Relaxed structures: Zr2TiVS8

Hydrostatic pressure was applied to Zr2TiVS8. The atoms and the lattice relaxed at each pressure.

Zr2TiVS8 (P-3m1), spin-polarized, relaxed in LDA (SIESTA):
{"group": "P-3m1", "cell": {"a": 3.436, "c": 21.77}, "sites": [["S", "2d", "1/3", "2/3", 0.0605], ["S", "2d", "1/3", "2/3", 0.318], ["S", "2d", "1/3", "2/3", 0.563], ["S", "2d", "1/3", "2/3", 0.8229], ["Ti", "1b", 0, 0, 0.5], ["V", "1a", 0, 0, 0], ["Zr", "2c", 0, 0, 0.2477]]}

Zr2TiVS8 (P-3m1), at 1 GPa, spin-polarized, relaxed in r2SCAN+D3(BJ) (VASP):
{"group": "P-3m1", "cell": {"a": 3.507, "c": 22.449}, "sites": [["S", "2d", "1/3", "2/3", 0.0583], ["S", "2d", "1/3", "2/3", 0.3152], ["S", "2d", "1/3", "2/3", 0.5605], ["S", "2d", "1/3", "2/3", 0.8194], ["Ti", "1b", 0, 0, 0.5], ["V", "1a", 0, 0, 0], ["Zr", "2c", 0, 0, 0.2478]]}

Zr2TiVS8 (P-3m1), at 1 GPa, spin-polarized, relaxed in rev-vdW-DF2 (VASP):
{"group": "P-3m1", "cell": {"a": 3.489, "c": 22.341}, "sites": [["S", "2d", "1/3", "2/3", 0.0594], ["S", "2d", "1/3", "2/3", 0.3166], ["S", "2d", "1/3", "2/3", 0.5617], ["S", "2d", "1/3", "2/3", 0.8207], ["Ti", "1b", 0, 0, 0.5], ["V", "1a", 0, 0, 0], ["Zr", "2c", 0, 0, 0.2479]]}

Zr2TiVS8 (P-3m1), at 1 GPa, spin-polarized, relaxed in BEEF-vdW (VASP):
{"group": "P-3m1", "cell": {"a": 3.53, "c": 23.666}, "sites": [["S", "2d", "1/3", "2/3", 0.056], ["S", "2d", "1/3", "2/3", 0.312], ["S", "2d", "1/3", "2/3", 0.5579], ["S", "2d", "1/3", "2/3", 0.8163], ["Ti", "1b", 0, 0, 0.5], ["V", "1a", 0, 0, 0], ["Zr", "2c", 0, 0, 0.2479]]}

Zr2TiVS8 (P-3m1), at 1 GPa, spin-polarized, relaxed in HSE06+D3(BJ) (VASP):
{"group": "P-3m1", "cell": {"a": 3.462, "c": 21.783}, "sites": [["S", "2d", "1/3", "2/3", 0.0599], ["S", "2d", "1/3", "2/3", 0.3177], ["S", "2d", "1/3", "2/3", 0.5622], ["S", "2d", "1/3", "2/3", 0.8213], ["Ti", "1b", 0, 0, 0.5], ["V", "1a", 0, 0, 0], ["Zr", "2c", 0, 0, 0.2481]]}

Zr2TiVS8 (P-3m1), at 1 GPa, spin-polarized, relaxed in LDA (SIESTA):
{"group": "P-3m1", "cell": {"a": 3.421, "c": 21.551}, "sites": [["S", "2d", "1/3", "2/3", 0.0612], ["S", "2d", "1/3", "2/3", 0.319], ["S", "2d", "1/3", "2/3", 0.5638], ["S", "2d", "1/3", "2/3", 0.8237], ["Ti", "1b", 0, 0, 0.5], ["V", "1a", 0, 0, 0], ["Zr", "2c", 0, 0, 0.2478]]}

Zr2TiVS8 (P-3m1), at 2 GPa, spin-polarized, relaxed in r2SCAN+D3(BJ) (VASP):
{"group": "P-3m1", "cell": {"a": 3.493, "c": 22.158}, "sites": [["S", "2d", "1/3", "2/3", 0.0592], ["S", "2d", "1/3", "2/3", 0.3163], ["S", "2d", "1/3", "2/3", 0.5613], ["S", "2d", "1/3", "2/3", 0.8204], ["Ti", "1b", 0, 0, 0.5], ["V", "1a", 0, 0, 0], ["Zr", "2c", 0, 0, 0.2479]]}

Zr2TiVS8 (P-3m1), at 2 GPa, spin-polarized, relaxed in rev-vdW-DF2 (VASP):
{"group": "P-3m1", "cell": {"a": 3.473, "c": 22.053}, "sites": [["S", "2d", "1/3", "2/3", 0.0602], ["S", "2d", "1/3", "2/3", 0.3176], ["S", "2d", "1/3", "2/3", 0.5626], ["S", "2d", "1/3", "2/3", 0.8218], ["Ti", "1b", 0, 0, 0.5], ["V", "1a", 0, 0, 0], ["Zr", "2c", 0, 0, 0.2479]]}

Zr2TiVS8 (P-3m1), at 2 GPa, spin-polarized, relaxed in BEEF-vdW (VASP):
{"group": "P-3m1", "cell": {"a": 3.514, "c": 22.845}, "sites": [["S", "2d", "1/3", "2/3", 0.058], ["S", "2d", "1/3", "2/3", 0.3147], ["S", "2d", "1/3", "2/3", 0.56], ["S", "2d", "1/3", "2/3", 0.8186], ["Ti", "1b", 0, 0, 0.5], ["V", "1a", 0, 0, 0], ["Zr", "2c", 0, 0, 0.248]]}

Zr2TiVS8 (P-3m1), at 2 GPa, spin-polarized, relaxed in LDA (SIESTA):
{"group": "P-3m1", "cell": {"a": 3.406, "c": 21.376}, "sites": [["S", "2d", "1/3", "2/3", 0.0618], ["S", "2d", "1/3", "2/3", 0.3197], ["S", "2d", "1/3", "2/3", 0.5644], ["S", "2d", "1/3", "2/3", 0.8246], ["Ti", "1b", 0, 0, 0.5], ["V", "1a", 0, 0, 0], ["Zr", "2c", 0, 0, 0.2477]]}

Zr2TiVS8 (P-3m1), at 4 GPa, spin-polarized, relaxed in r2SCAN+D3(BJ) (VASP):
{"group": "P-3m1", "cell": {"a": 3.466, "c": 21.736}, "sites": [["S", "2d", "1/3", "2/3", 0.0604], ["S", "2d", "1/3", "2/3", 0.3179], ["S", "2d", "1/3", "2/3", 0.5627], ["S", "2d", "1/3", "2/3", 0.8219], ["Ti", "1b", 0, 0, 0.5], ["V", "1a", 0, 0, 0], ["Zr", "2c", 0, 0, 0.2479]]}

Zr2TiVS8 (P-3m1), at 4 GPa, spin-polarized, relaxed in rev-vdW-DF2 (VASP):
{"group": "P-3m1", "cell": {"a": 3.443, "c": 21.639}, "sites": [["S", "2d", "1/3", "2/3", 0.0615], ["S", "2d", "1/3", "2/3", 0.3193], ["S", "2d", "1/3", "2/3", 0.564], ["S", "2d", "1/3", "2/3", 0.8237], ["Ti", "1b", 0, 0, 0.5], ["V", "1a", 0, 0, 0], ["Zr", "2c", 0, 0, 0.2479]]}

Zr2TiVS8 (P-3m1), at 4 GPa, spin-polarized, relaxed in BEEF-vdW (VASP):
{"group": "P-3m1", "cell": {"a": 3.484, "c": 22.18}, "sites": [["S", "2d", "1/3", "2/3", 0.0598], ["S", "2d", "1/3", "2/3", 0.3171], ["S", "2d", "1/3", "2/3", 0.5619], ["S", "2d", "1/3", "2/3", 0.8208], ["Ti", "1b", 0, 0, 0.5], ["V", "1a", 0, 0, 0], ["Zr", "2c", 0, 0, 0.2481]]}

Zr2TiVS8 (P-3m1), at 4 GPa, spin-polarized, relaxed in HSE06+D3(BJ) (VASP):
{"group": "P-3m1", "cell": {"a": 3.42, "c": 21.239}, "sites": [["S", "2d", "1/3", "2/3", 0.0617], ["S", "2d", "1/3", "2/3", 0.3199], ["S", "2d", "1/3", "2/3", 0.5641], ["S", "2d", "1/3", "2/3", 0.8236], ["Ti", "1b", 0, 0, 0.5], ["V", "1a", 0, 0, 0], ["Zr", "2c", 0, 0, 0.2481]]}

Zr2TiVS8 (P-3m1), at 4 GPa, spin-polarized, relaxed in LDA (SIESTA):
{"group": "P-3m1", "cell": {"a": 3.375, "c": 21.124}, "sites": [["S", "2d", "1/3", "2/3", 0.0629], ["S", "2d", "1/3", "2/3", 0.3213], ["S", "2d", "1/3", "2/3", 0.5655], ["S", "2d", "1/3", "2/3", 0.8258], ["Ti", "1b", 0, 0, 0.5], ["V", "1a", 0, 0, 0], ["Zr", "2c", 0, 0, 0.248]]}
